Relaxed structures: InGaSTe

In InGaSTe, one Te atom in 8 was replaced by P or Sb. All runs used one cell of 32 atoms, in which the atoms and the lattice relaxed.

InGaSTe (P-6m2), relaxed in r2SCAN+D3(BJ) (our DFT code):
{"group": "P-6m2", "cell": {"a": 3.951, "c": 16.753}, "sites": [["Ga", "2g", 0, 0, 0.0731], ["In", "2h", "1/3", "2/3", 0.4177], ["S", "2h", "1/3", "2/3", 0.1258], ["Te", "2g", 0, 0, 0.3237]]}

InGaSTe (P-6m2), relaxed in rVV10 (our DFT code):
{"group": "P-6m2", "cell": {"a": 4.038, "c": 16.73}, "sites": [["Ga", "2g", 0, 0, 0.0748], ["In", "2h", "1/3", "2/3", 0.416], ["S", "2h", "1/3", "2/3", 0.1284], ["Te", "2g", 0, 0, 0.3204]]}

InGaSTe (P-6m2), relaxed in vdW-DF2 (VASP):
{"group": "P-6m2", "cell": {"a": 4.166, "c": 17.313}, "sites": [["Ga", "2g", 0, 0, 0.0743], ["In", "2i", "2/3", "1/3", 0.4167], ["S", "2i", "2/3", "1/3", 0.1257], ["Te", "2g", 0, 0, 0.3246]]}

InGaSTe (P-6m2), relaxed in r2SCAN+rVV10 (our DFT code):
{"group": "P-6m2", "cell": {"a": 3.951, "c": 16.734}, "sites": [["Ga", "2g", 0, 0, 0.0732], ["In", "2h", "1/3", "2/3", 0.4176], ["S", "2h", "1/3", "2/3", 0.1262], ["Te", "2g", 0, 0, 0.3234]]}

InGaSTe (P-6m2), relaxed in HSE06+D3(BJ) (our DFT code):
{"group": "P-6m2", "cell": {"a": 3.906, "c": 16.287}, "sites": [["Ga", "2g", 0, 0, 0.0751], ["In", "2h", "1/3", "2/3", 0.4162], ["S", "2h", "1/3", "2/3", 0.1298], ["Te", "2g", 0, 0, 0.32]]}

P substituting for Te in InGaSTe (P-6m2), 1 in 8, spin-polarized, relaxed in r2SCAN+D3(BJ) (our DFT code):
{"group": "P3m1", "cell": {"a": 7.772, "c": 16.878}, "sites": [["Ga", "1a", 0, 0, 0.0703], ["Ga", "1a", 0, 0, 0.9251], ["Ga", "3d", 0.0003, 0.5001, 0.0709], ["Ga", "3d", 0.0004, 0.5002, 0.9261], ["In", "1c", "2/3", "1/3", 0.4192], ["In", "1c", "2/3", "1/3", 0.5827], ["In", "3d", 0.1543, 0.3087, 0.5864], ["In", "3d", 0.1675, 0.3349, 0.4229], ["P", "1a", 0, 0, 0.6676], ["S", "1c", "2/3", "1/3", 0.1253], ["S", "1c", "2/3", "1/3", 0.8725], ["S", "3d", 0.1665, 0.3331, 0.1254], ["S", "3d", 0.1668, 0.3335, 0.8715], ["Te", "1a", 0, 0, 0.3247], ["Te", "3d", 0.0018, 0.5009, 0.6777], ["Te", "3d", 0.0019, 0.5009, 0.3234]]}

P substituting for Te in InGaSTe (P-6m2), 1 in 8, spin-polarized, relaxed in rVV10 (our DFT code):
{"group": "P3m1", "cell": {"a": 7.948, "c": 16.827}, "sites": [["Ga", "1a", 0, 0, 0.0719], ["Ga", "1a", 0, 0, 0.9231], ["Ga", "3d", 0.0003, 0.5002, 0.0728], ["Ga", "3d", 0.0004, 0.5002, 0.9245], ["In", "1c", "2/3", "1/3", 0.4166], ["In", "1c", "2/3", "1/3", 0.5838], ["In", "3d", 0.1539, 0.3078, 0.5885], ["In", "3d", 0.1674, 0.3348, 0.4213], ["P", "1a", 0, 0, 0.6713], ["S", "1c", "2/3", "1/3", 0.1282], ["S", "1c", "2/3", "1/3", 0.87], ["S", "3d", 0.1665, 0.3331, 0.1282], ["S", "3d", 0.1668, 0.3336, 0.8688], ["Te", "1a", 0, 0, 0.3209], ["Te", "3d", 0.0016, 0.5008, 0.6811], ["Te", "3d", 0.0026, 0.5013, 0.3196]]}

P substituting for Te in InGaSTe (P-6m2), 1 in 8, spin-polarized, relaxed in vdW-DF2 (VASP):
{"group": "P3m1", "cell": {"a": 8.206, "c": 17.402}, "sites": [["Ga", "1a", 0, 0, 0.0712], ["Ga", "1a", 0, 0, 0.9237], ["Ga", "3d", 0.0002, 0.5001, 0.9251], ["Ga", "3d", 0.0004, 0.5002, 0.0722], ["In", "1c", "2/3", "1/3", 0.4168], ["In", "1c", "2/3", "1/3", 0.5831], ["In", "3d", 0.1543, 0.3087, 0.5884], ["In", "3d", 0.1674, 0.3349, 0.4222], ["P", "1a", 0, 0, 0.6661], ["S", "1c", "2/3", "1/3", 0.1252], ["S", "1c", "2/3", "1/3", 0.8727], ["S", "3d", 0.1666, 0.3333, 0.1251], ["S", "3d", 0.1667, 0.3335, 0.8717], ["Te", "1a", 0, 0, 0.3249], ["Te", "3d", 0.0009, 0.5004, 0.6773], ["Te", "3d", 0.0026, 0.5013, 0.3235]]}

P substituting for Te in InGaSTe (P-6m2), 1 in 8, spin-polarized, relaxed in r2SCAN+rVV10 (our DFT code):
{"group": "P3m1", "cell": {"a": 7.771, "c": 16.872}, "sites": [["Ga", "1a", 0, 0, 0.0704], ["Ga", "1a", 0, 0, 0.9251], ["Ga", "3d", 0.0003, 0.5001, 0.071], ["Ga", "3d", 0.0004, 0.5002, 0.9261], ["In", "1c", "2/3", "1/3", 0.4191], ["In", "1c", "2/3", "1/3", 0.5827], ["In", "3d", 0.1544, 0.3087, 0.5864], ["In", "3d", 0.1675, 0.3351, 0.4228], ["P", "1a", 0, 0, 0.6678], ["S", "1c", "2/3", "1/3", 0.1257], ["S", "1c", "2/3", "1/3", 0.8722], ["S", "3d", 0.1665, 0.3331, 0.1258], ["S", "3d", 0.1668, 0.3336, 0.8713], ["Te", "1a", 0, 0, 0.3245], ["Te", "3d", 0.0017, 0.5009, 0.6778], ["Te", "3d", 0.0019, 0.5009, 0.3231]]}

P substituting for Te in InGaSTe (P-6m2), 1 in 8, spin-polarized, relaxed in HSE06+D3(BJ) (our DFT code):
{"group": "P3m1", "cell": {"a": 7.679, "c": 16.437}, "sites": [["Ga", "1a", 0, 0, 0.0719], ["Ga", "1a", 0, 0, 0.9228], ["Ga", "3d", 0.0004, 0.5002, 0.0728], ["Ga", "3d", 0.0006, 0.5003, 0.9242], ["In", "1c", "2/3", "1/3", 0.4175], ["In", "1c", "2/3", "1/3", 0.5836], ["In", "3d", 0.1538, 0.3077, 0.588], ["In", "3d", 0.1672, 0.3344, 0.4217], ["P", "1a", 0, 0, 0.673], ["S", "1c", "2/3", "1/3", 0.1293], ["S", "1c", "2/3", "1/3", 0.8688], ["S", "3d", 0.1665, 0.3329, 0.1293], ["S", "3d", 0.1668, 0.3335, 0.8675], ["Te", "1a", 0, 0, 0.3205], ["Te", "3d", 0.0017, 0.5008, 0.6813], ["Te", "3d", 0.0024, 0.5012, 0.3195]]}

Sb substituting for Te in InGaSTe (P-6m2), 1 in 8, spin-polarized, relaxed in r2SCAN+D3(BJ) (our DFT code):
{"group": "P3m1", "cell": {"a": 7.835, "c": 16.92}, "sites": [["Ga", "1a", 0, 0, 0.0732], ["Ga", "1a", 0, 0, 0.9284], ["Ga", "3d", 0.5001, 0.0002, 0.0733], ["Ga", "3d", 0.5002, 0.0003, 0.9286], ["In", "1c", "2/3", "1/3", 0.4168], ["In", "1c", "2/3", "1/3", 0.5799], ["In", "3d", 0.1579, 0.3159, 0.5797], ["In", "3d", 0.1665, 0.3331, 0.4168], ["S", "1c", "2/3", "1/3", 0.1265], ["S", "1c", "2/3", "1/3", 0.875], ["S", "3d", 0.1667, 0.3334, 0.1263], ["S", "3d", 0.1669, 0.3339, 0.8754], ["Sb", "1a", 0, 0, 0.6874], ["Te", "1a", 0, 0, 0.3223], ["Te", "3d", 0, 0.5, 0.3231], ["Te", "3d", 0.0027, 0.5014, 0.6738]]}

Sb substituting for Te in InGaSTe (P-6m2), 1 in 8, spin-polarized, relaxed in rVV10 (our DFT code):
{"group": "P3m1", "cell": {"a": 8.003, "c": 16.912}, "sites": [["Ga", "1a", 0, 0, 0.075], ["Ga", "1a", 0, 0, 0.9272], ["Ga", "3d", 0.5001, 0.0002, 0.0745], ["Ga", "3d", 0.5002, 0.0005, 0.9266], ["In", "1c", "2/3", "1/3", 0.4158], ["In", "1c", "2/3", "1/3", 0.5823], ["In", "3d", 0.1571, 0.3141, 0.5815], ["In", "3d", 0.1667, 0.3333, 0.4154], ["S", "1c", "2/3", "1/3", 0.1286], ["S", "1c", "2/3", "1/3", 0.872], ["S", "3d", 0.1668, 0.3336, 0.1286], ["S", "3d", 0.1668, 0.3336, 0.8727], ["Sb", "1a", 0, 0, 0.692], ["Te", "1a", 0, 0, 0.3189], ["Te", "3d", 0.0037, 0.5018, 0.6771], ["Te", "3d", 0.5002, 0.0005, 0.3197]]}

Sb substituting for Te in InGaSTe (P-6m2), 1 in 8, spin-polarized, relaxed in vdW-DF2 (VASP):
{"group": "P3m1", "cell": {"a": 8.266, "c": 17.5}, "sites": [["Ga", "1a", 0, 0, 0.0745], ["Ga", "1a", 0, 0, 0.9279], ["Ga", "3d", 0.5001, 0.0002, 0.0739], ["Ga", "3d", 0.5001, 0.0003, 0.9272], ["In", "1c", "2/3", "1/3", 0.4161], ["In", "1c", "2/3", "1/3", 0.5815], ["In", "3d", 0.1582, 0.3164, 0.5809], ["In", "3d", 0.1669, 0.3339, 0.4159], ["S", "1c", "2/3", "1/3", 0.1257], ["S", "1c", "2/3", "1/3", 0.8751], ["S", "3d", 0.1667, 0.3334, 0.8756], ["S", "3d", 0.1667, 0.3334, 0.1257], ["Sb", "1a", 0, 0, 0.6872], ["Te", "1a", 0, 0, 0.3234], ["Te", "3d", 0.0027, 0.5014, 0.6734], ["Te", "3d", 0.5002, 0.0005, 0.3237]]}

Sb substituting for Te in InGaSTe (P-6m2), 1 in 8, spin-polarized, relaxed in r2SCAN+rVV10 (our DFT code):
{"group": "P3m1", "cell": {"a": 7.832, "c": 16.913}, "sites": [["Ga", "1a", 0, 0, 0.0732], ["Ga", "1a", 0, 0, 0.9283], ["Ga", "3d", 0.5001, 0.0002, 0.0732], ["Ga", "3d", 0.5002, 0.0003, 0.9284], ["In", "1c", "2/3", "1/3", 0.4168], ["In", "1c", "2/3", "1/3", 0.5801], ["In", "3d", 0.1578, 0.3157, 0.5799], ["In", "3d", 0.1666, 0.3332, 0.417], ["S", "1c", "2/3", "1/3", 0.1268], ["S", "1c", "2/3", "1/3", 0.8745], ["S", "3d", 0.1667, 0.3334, 0.1266], ["S", "3d", 0.1669, 0.3339, 0.875], ["Sb", "1a", 0, 0, 0.6876], ["Te", "1a", 0, 0, 0.3221], ["Te", "3d", 0, 0.5, 0.3228], ["Te", "3d", 0.0028, 0.5014, 0.6741]]}
